Ba3SrCa2Pd3Ag3 (C2)

This crystal was derived from BaSrPdAg (Amm2) by replacing 66.7% of the Sr by Ca in an ordered pattern.

Method
The DFT code relaxed the cell in r2SCAN, with the DFT code's soft PAW datasets, plane waves to 500 eV, Gaussian smearing of 0.1 eV. A copy was also relaxed with PBEsol and the machine-learned potential PET-OMat-S.

Computing times, on virtual CPUs of a shared AMD EPYC server
Method | k-points | One run
r2SCAN | 6×5×5 | 3.3 min on 2 CPUs
PBEsol | 6×5×5 | 2.8 min on 1 CPU
r2SCAN+D3(BJ) | 6×5×5 | 2.1 min on 2 CPUs
PET-OMat-S | n/a | under 1 s on 1 CPU
One run is the wall time to compute the 12-atom cell from scratch, at fixed geometry with those k-points, plus any analysis of its bands, orbitals and charges, which differs between methods.

The density of states is a broadened average over interpolated bands, and can be 20% or more from the value at the Fermi level itself.

Structure
data_Ba3SrCa2Pd3Ag3
_symmetry_space_group_name_H-M 'C2'
_symmetry_Int_Tables_number 5
_cell_length_a 10.354
_cell_length_b 11.67
_cell_length_c 6.403
_cell_angle_alpha 90
_cell_angle_beta 112.31
_cell_angle_gamma 90
loop_
_atom_site_label
_atom_site_fract_x
_atom_site_fract_y
_atom_site_fract_z
Ca1 0.1655 0.0576 0.3326
Sr1 0 0.5548 0
Pd1 0.1594 0.1144 0.8211
Pd2 0 0.6172 0.5
Ag1 0.3293 0.2545 0.6601
Ag2 0 0.2495 0
Ba1 0.3353 0.3375 0.167
Ba2 0 0.336 0.5

Stability
At 0 K, PBEsol finds no imaginary vibration at the zone centre.

Properties
Formation energy (eV/atom): r2SCAN gives −0.428, PBEsol gives −0.388, PET-OMat-S gives −0.426
Volume per atom (Å³): r2SCAN gives 29.82, PBEsol gives 28.40, PET-OMat-S gives 30.71
Bulk modulus (GPa): r2SCAN gives 34, PBEsol gives 36, PET-OMat-S gives 29
Density of states within 0.4 eV of E_F (states/eV per atom): r2SCAN gives 0.47, PBEsol gives 0.50
Shear modulus (GPa): r2SCAN gives 15, PBEsol gives 16, PET-OMat-S gives 14

It has no band gap in r2SCAN.